Relaxed structures: LiAgSO4

In LiAgSO4, every Ag atom was replaced by Na or K. Each began in the structure of LiAgSO4, and the atoms and the lattice relaxed within its symmetry.

LiAgSO4 (I-4), relaxed in r2SCAN (our DFT code):
{"group": "I-4", "cell": {"a": 5.098, "c": 7.49}, "sites": [["Ag", "2b", 0, 0, 0.5], ["Li", "2a", 0, 0, 0], ["O", "8g", 0.1286, 0.2981, 0.8627], ["S", "2d", 0, 0.5, 0.75]]}

LiAgSO4 (I-4), relaxed in r2SCAN+D3(BJ) (our DFT code):
{"group": "I-4", "cell": {"a": 5.066, "c": 7.448}, "sites": [["Ag", "2b", 0, 0, 0.5], ["Li", "2a", 0, 0, 0], ["O", "8g", 0.1292, 0.2966, 0.863], ["S", "2d", 0, 0.5, 0.75]]}

LiAgSO4 (I-4), relaxed in TM (VASP):
{"group": "I-4", "cell": {"a": 5.093, "c": 7.388}, "sites": [["Ag", "2b", 0, 0, 0.5], ["Li", "2a", 0, 0, 0], ["O", "8g", 0.1291, 0.2957, 0.8639], ["S", "2d", 0, 0.5, 0.75]]}

LiAgSO4 (I-4), relaxed in PBEsol+D3 (SIESTA):
{"group": "I-4", "cell": {"a": 5.101, "c": 7.369}, "sites": [["Ag", "2b", 0, 0, 0.5], ["Li", "2a", 0, 0, 0], ["O", "8g", 0.1362, 0.2963, 0.8647], ["S", "2d", 0, 0.5, 0.75]]}

LiNaSO4 (I-4), relaxed in r2SCAN+D3(BJ) (our DFT code):
{"group": "I-4", "cell": {"a": 5.045, "c": 7.247}, "sites": [["Li", "2a", 0, 0, 0], ["Na", "2b", 0, 0, 0.5], ["O", "8g", 0.1376, 0.3011, 0.8657], ["S", "2d", 0, 0.5, 0.75]]}

LiNaSO4 (I-4), relaxed in TM (VASP):
{"group": "I-4", "cell": {"a": 5.075, "c": 7.202}, "sites": [["Li", "2a", 0, 0, 0], ["Na", "2b", 0, 0, 0.5], ["O", "8g", 0.1378, 0.3007, 0.8665], ["S", "2d", 0, 0.5, 0.75]]}

LiNaSO4 (I-4), relaxed in HSE06 (VASP):
{"group": "I-4", "cell": {"a": 5.065, "c": 7.397}, "sites": [["Li", "2a", 0, 0, 0], ["Na", "2b", 0, 0, 0.5], ["O", "8g", 0.1337, 0.3029, 0.8631], ["S", "2d", 0, 0.5, 0.75]]}

LiNaSO4 (I-4), relaxed in PBEsol+D3 (SIESTA):
{"group": "I-4", "cell": {"a": 5.093, "c": 7.214}, "sites": [["Li", "2a", 0, 0, 0], ["Na", "2b", 0, 0, 0.5], ["O", "8g", 0.141, 0.3, 0.867], ["S", "2d", 0, 0.5, 0.75]]}

LiKSO4 (I-4), relaxed in r2SCAN+D3(BJ) (our DFT code):
{"group": "I-4", "cell": {"a": 5.374, "c": 7.492}, "sites": [["K", "2b", 0, 0, 0.5], ["Li", "2a", 0, 0, 0], ["O", "8g", 0.0823, 0.2893, 0.8623], ["S", "2d", 0, 0.5, 0.75]]}

LiKSO4 (I-4), relaxed in TM (VASP):
{"group": "I-4", "cell": {"a": 5.393, "c": 7.477}, "sites": [["K", "2b", 0, 0, 0.5], ["Li", "2a", 0, 0, 0], ["O", "8g", 0.0822, 0.2887, 0.8629], ["S", "2d", 0, 0.5, 0.75]]}

LiKSO4 (I-4), relaxed in HSE06 (VASP):
{"group": "I-4", "cell": {"a": 5.402, "c": 7.605}, "sites": [["K", "2b", 0, 0, 0.5], ["Li", "2a", 0, 0, 0], ["O", "8g", 0.0772, 0.291, 0.8602], ["S", "2d", 0, 0.5, 0.75]]}

LiKSO4 (I-4), relaxed in PBEsol+D3 (SIESTA):
{"group": "I-4", "cell": {"a": 5.394, "c": 7.492}, "sites": [["K", "2b", 0, 0, 0.5], ["Li", "2a", 0, 0, 0], ["O", "8g", 0.09, 0.289, 0.8638], ["S", "2d", 0, 0.5, 0.75]]}

LiKSO4 (I-4), held on the lattice of LiAgSO4, relaxed in r2SCAN (our DFT code):
{"group": "I-4", "cell": {"a": 5.098, "c": 7.492}, "sites": [["K", "2b", 0, 0, 0.5], ["Li", "2a", 0, 0, 0], ["O", "8g", 0.0929, 0.2808, 0.8609], ["S", "2d", 0, 0.5, 0.75]]}

LiKSO4 (I-4), held on the lattice of LiAgSO4, relaxed in r2SCAN+D3(BJ) (our DFT code):
{"group": "I-4", "cell": {"a": 5.066, "c": 7.449}, "sites": [["K", "2b", 0, 0, 0.5], ["Li", "2a", 0, 0, 0], ["O", "8g", 0.0947, 0.2799, 0.8611], ["S", "2d", 0, 0.5, 0.75]]}

LiKSO4 (I-4), held on the lattice of LiAgSO4, relaxed in TM (VASP):
{"group": "I-4", "cell": {"a": 5.092, "c": 7.388}, "sites": [["K", "2b", 0, 0, 0.5], ["Li", "2a", 0, 0, 0], ["O", "8g", 0.0953, 0.2798, 0.862], ["S", "2d", 0, 0.5, 0.75]]}

LiKSO4 (I-4), held on the lattice of LiAgSO4, relaxed in HSE06 (VASP):
{"group": "I-4", "cell": {"a": 5.112, "c": 7.57}, "sites": [["K", "2b", 0, 0, 0.5], ["Li", "2a", 0, 0, 0], ["O", "8g", 0.0892, 0.2828, 0.8593], ["S", "2d", 0, 0.5, 0.75]]}

LiKSO4 (I-4), held on the lattice of LiAgSO4, relaxed in PBEsol+D3 (SIESTA):
{"group": "I-4", "cell": {"a": 5.102, "c": 7.368}, "sites": [["K", "2b", 0, 0, 0.5], ["Li", "2a", 0, 0, 0], ["O", "8g", 0.1032, 0.2802, 0.8629], ["S", "2d", 0, 0.5, 0.75]]}
